Relaxed structures: LiAgS

In LiAgS, a fraction x of the S atoms was replaced by Se. Every composition used one cell of 12 atoms with 4 of these sites, and the atoms and the lattice relaxed.

LiAgS (Pmn21), relaxed in r2SCAN (our DFT code):
{"group": "Pmn2_1", "cell": {"a": 4.037, "b": 6.074, "c": 4.348}, "sites": [["Ag", "2a", 0, 0.5518, 0.1842], ["Li", "2a", 0, 0.028, 0.0034], ["S", "2a", 0, 0.209, 0.5034]]}

LiAgS (Pmn21), relaxed in PBEsol (our DFT code):
{"group": "Pmn2_1", "cell": {"a": 3.987, "b": 5.913, "c": 4.367}, "sites": [["Ag", "2a", 0, 0.5543, 0.1842], ["Li", "2a", 0, 0.0353, 0.0037], ["S", "2a", 0, 0.2109, 0.5031]]}

LiAgS (Pmn21), relaxed in LDA (GPAW):
{"group": "Pmn2_1", "cell": {"a": 3.936, "b": 5.862, "c": 4.307}, "sites": [["Ag", "2a", 0, 0.5525, 0.1822], ["Li", "2a", 0, 0.0346, 0.0049], ["S", "2a", 0, 0.2112, 0.5039]]}

LiAgS (Pmn21), relaxed in r2SCAN+D3(BJ) (our DFT code):
{"group": "Pmn2_1", "cell": {"a": 4.006, "b": 6.021, "c": 4.296}, "sites": [["Ag", "2a", 0, 0.5524, 0.1843], ["Li", "2a", 0, 0.0277, 0.0033], ["S", "2a", 0, 0.2071, 0.5034]]}

LiAgS (Pmn21), relaxed in MS1 (VASP):
{"group": "Pmn2_1", "cell": {"a": 4.027, "b": 6.029, "c": 4.361}, "sites": [["Ag", "2a", 0, 0.5491, 0.1796], ["Li", "2a", 0, 0.0302, 0.0091], ["S", "2a", 0, 0.2075, 0.5023]]}

LiAgS (Pmn21), relaxed in vdW-DF-C09 (SIESTA):
{"group": "Pmn2_1", "cell": {"a": 4.011, "b": 5.927, "c": 4.437}, "sites": [["Ag", "2a", 0, 0.5592, 0.1921], ["Li", "2a", 0, 0.0434, 0.999], ["S", "2a", 0, 0.207, 0.4999]]}

Li4Ag4SeS3 (Cm), relaxed in PBEsol (our DFT code):
{"group": "Cm", "cell": {"a": 8.817, "b": 8.078, "c": 7.412, "beta": 126.35}, "sites": [["Ag", "2a", 0.3054, 0, 0.4336], ["Ag", "2a", 0.3122, 0.5, 0.4511], ["Ag", "4b", 0.1179, 0.2372, 0.5492], ["Li", "2a", 0.4818, 0, 0.9692], ["Li", "2a", 0.4936, 0.5, 0.9724], ["Li", "4b", 0.2734, 0.2442, 0.0406], ["S", "2a", 0.145, 0, 0.7903], ["S", "4b", 0.1078, 0.2525, 0.2106], ["Se", "2a", 0.1458, 0.5, 0.7826]]}

Li4Ag4SeS3 (Cm), relaxed in vdW-DF-C09 (SIESTA):
{"group": "Cm", "cell": {"a": 8.951, "b": 8.119, "c": 7.479, "beta": 126.59}, "sites": [["Ag", "2a", 0.3092, 0, 0.4258], ["Ag", "2a", 0.3121, 0.5, 0.451], ["Ag", "4b", 0.122, 0.2329, 0.5515], ["Li", "2a", 0.4758, 0, 0.9598], ["Li", "2a", 0.4879, 0.5, 0.967], ["Li", "4b", 0.2752, 0.2456, 0.0479], ["S", "2a", 0.1457, 0, 0.7965], ["S", "4b", 0.105, 0.253, 0.2071], ["Se", "2a", 0.147, 0.5, 0.7866]]}

Li2Ag2SeS (Pm), relaxed in r2SCAN (our DFT code):
{"group": "Pm", "cell": {"a": 4.423, "b": 4.135, "c": 6.211, "beta": 90.19}, "sites": [["Ag", "1a", 0.8315, 0, 0.4419], ["Ag", "1b", 0.3115, 0.5, 0.5422], ["Li", "1a", 0.9949, 0, 0.9842], ["Li", "1b", 0.4922, 0.5, 0.0377], ["S", "1b", 0.9933, 0.5, 0.2085], ["Se", "1a", 0.4947, 0, 0.7854]]}

Li2Ag2SeS (Pm), relaxed in PBEsol (our DFT code):
{"group": "Pm", "cell": {"a": 4.446, "b": 4.086, "c": 6.043, "beta": 90.18}, "sites": [["Ag", "1a", 0.308, 0, 0.545], ["Ag", "1b", 0.8328, 0.5, 0.4385], ["Li", "1a", 0.4921, 0, 0.0462], ["Li", "1b", 0.9957, 0.5, 0.9774], ["S", "1a", 0.9933, 0, 0.2097], ["Se", "1b", 0.4961, 0.5, 0.7833]]}

Li2Ag2SeS (Pm), relaxed in LDA (GPAW):
{"group": "Pm", "cell": {"a": 4.373, "b": 4.031, "c": 5.998, "beta": 90.12}, "sites": [["Ag", "1a", 0.8346, 0, 0.4404], ["Ag", "1b", 0.3123, 0.5, 0.542], ["Li", "1a", 0.9938, 0, 0.9791], ["Li", "1b", 0.4906, 0.5, 0.0447], ["S", "1b", 0.9919, 0.5, 0.2104], ["Se", "1a", 0.4948, 0, 0.7835]]}

Li2Ag2SeS (Pm), relaxed in r2SCAN+D3(BJ) (our DFT code):
{"group": "Pm", "cell": {"a": 4.362, "b": 4.102, "c": 6.161, "beta": 90.18}, "sites": [["Ag", "1a", 0.8309, 0, 0.4417], ["Ag", "1b", 0.3146, 0.5, 0.5414], ["Li", "1a", 0.9945, 0, 0.9854], ["Li", "1b", 0.4915, 0.5, 0.0367], ["S", "1b", 0.9924, 0.5, 0.2071], ["Se", "1a", 0.4941, 0, 0.7876]]}

Li2Ag2SeS (Pm), relaxed in MS1 (VASP):
{"group": "Pm", "cell": {"a": 4.437, "b": 4.113, "c": 6.168, "beta": 90.39}, "sites": [["Ag", "1a", 0.8247, 0, 0.4421], ["Ag", "1b", 0.3054, 0.5, 0.544], ["Li", "1a", 0.9967, 0, 0.9829], ["Li", "1b", 0.4979, 0.5, 0.0411], ["S", "1b", 0.9978, 0.5, 0.2053], ["Se", "1a", 0.4955, 0, 0.7845]]}

Li2Ag2SeS (Pm), relaxed in vdW-DF-C09 (SIESTA):
{"group": "Pm", "cell": {"a": 4.507, "b": 4.109, "c": 6.093, "beta": 90.09}, "sites": [["Ag", "1a", 0.8226, 0, 0.4335], ["Ag", "1b", 0.3044, 0.5, 0.5462], ["Li", "1a", 0.0002, 0, 0.9707], ["Li", "1b", 0.4956, 0.5, 0.0527], ["S", "1b", 0.9953, 0.5, 0.207], ["Se", "1a", 0.4999, 0, 0.7898]]}

Li4Ag4Se3S (Cm), relaxed in PBEsol (our DFT code):
{"group": "Cm", "cell": {"a": 8.969, "b": 8.291, "c": 7.558, "beta": 126.36}, "sites": [["Ag", "2a", 0.3612, 0.5, 0.5398], ["Ag", "2a", 0.3657, 0, 0.5549], ["Ag", "4b", 0.0562, 0.2373, 0.4438], ["Li", "2a", 0.0218, 0, 0.0447], ["Li", "2a", 0.0272, 0.5, 0.0336], ["Li", "4b", 0.2406, 0.2563, 0.9732], ["S", "2a", 0.3557, 0.5, 0.2082], ["Se", "2a", 0.3656, 0, 0.2169], ["Se", "4b", 0.3955, 0.2536, 0.7839]]}

Li4Ag4Se3S (Cm), relaxed in vdW-DF-C09 (SIESTA):
{"group": "Cm", "cell": {"a": 9.053, "b": 8.336, "c": 7.64, "beta": 126.19}, "sites": [["Ag", "2a", 0.3155, 0, 0.4362], ["Ag", "2a", 0.3173, 0.5, 0.4748], ["Ag", "4b", 0.1141, 0.2286, 0.5555], ["Li", "2a", 0.4721, 0, 0.9436], ["Li", "2a", 0.4921, 0.5, 0.9686], ["Li", "4b", 0.2696, 0.2465, 0.0317], ["S", "2a", 0.1488, 0, 0.7993], ["Se", "2a", 0.1514, 0.5, 0.7818], ["Se", "4b", 0.1088, 0.2556, 0.2106]]}

LiAgSe (Pmn21), relaxed in r2SCAN (our DFT code):
{"group": "Pmn2_1", "cell": {"a": 4.247, "b": 6.323, "c": 4.491}, "sites": [["Ag", "2a", 0, 0.547, 0.1672], ["Li", "2a", 0, 0.0234, 0.0124], ["Se", "2a", 0, 0.2141, 0.5113]]}

LiAgSe (Pmn21), relaxed in PBEsol (our DFT code):
{"group": "Pmn2_1", "cell": {"a": 4.201, "b": 6.153, "c": 4.511}, "sites": [["Ag", "2a", 0, 0.5504, 0.1696], ["Li", "2a", 0, 0.0304, 0.0115], ["Se", "2a", 0, 0.2155, 0.5099]]}

LiAgSe (Pmn21), relaxed in LDA (GPAW):
{"group": "Pmn2_1", "cell": {"a": 4.15, "b": 6.113, "c": 4.414}, "sites": [["Ag", "2a", 0, 0.5455, 0.1616], ["Li", "2a", 0, 0.0263, 0.0156], ["Se", "2a", 0, 0.216, 0.5138]]}

LiAgSe (Pmn21), relaxed in MS1 (VASP):
{"group": "Pmn2_1", "cell": {"a": 4.234, "b": 6.28, "c": 4.5}, "sites": [["Ag", "2a", 0, 0.551, 0.1754], ["Li", "2a", 0, 0.0224, 0.0087], ["Se", "2a", 0, 0.2145, 0.5069]]}

LiAgSe (Pmn21), relaxed in vdW-DF-C09 (SIESTA):
{"group": "Pmn2_1", "cell": {"a": 4.231, "b": 6.226, "c": 4.567}, "sites": [["Ag", "2a", 0, 0.5516, 0.1743], ["Li", "2a", 0, 0.0366, 0.0086], ["Se", "2a", 0, 0.2103, 0.5082]]}
